Relaxed structures: WSiC2

Shear strain was applied to WSiC2 between [11-20] and [1-100]. The strain is the decrease of the right angle between them, in hundredths of a radian. Indices refer to the conventional cell of the ordered crystal (P3m1). Only the atoms relaxed in the strained cells.

WSiC2 (P3m1), +1.5% shear strain between [11-20] and [1-100], relaxed in PBEsol (GPAW):
8
Lattice="1.5618 2.6819 0 1.5217 -2.6588 0 0 0 -11.0914" pbc="T T T"
C 1.543 -0.879 -10.891
Si 3.081 0.022 -10.278
C 3.065 0.023 -8.356
Si 1.523 -0.879 -7.754
C 1.51 -0.878 -5.868
W 1.548 0.902 -4.819
C 1.584 0.903 -2.844
W 1.55 -0.877 -1.896

WSiC2 (P3m1), +3% shear strain between [11-20] and [1-100], relaxed in PBEsol (GPAW):
8
Lattice="1.5818 2.6935 0 1.5017 -2.6472 0 0 0 -11.0914" pbc="T T T"
C 1.544 -0.868 -10.892
Si 3.079 0.046 -10.279
C 3.046 0.045 -8.356
Si 1.505 -0.869 -7.753
C 1.483 -0.871 -5.867
W 1.557 0.912 -4.819
C 1.622 0.919 -2.844
W 1.556 -0.863 -1.897

WSiC2 (P3m1), +4.5% shear strain between [11-20] and [1-100], relaxed in PBEsol (GPAW):
8
Lattice="1.6018 2.7051 0 1.4817 -2.6357 0 0 0 -11.0914" pbc="T T T"
C 1.543 -0.857 -10.893
Si 3.075 0.069 -10.279
C 3.029 0.067 -8.356
Si 1.488 -0.86 -7.753
C 1.461 -0.866 -5.865
W 1.569 0.92 -4.818
C 1.654 0.939 -2.844
W 1.558 -0.845 -1.899
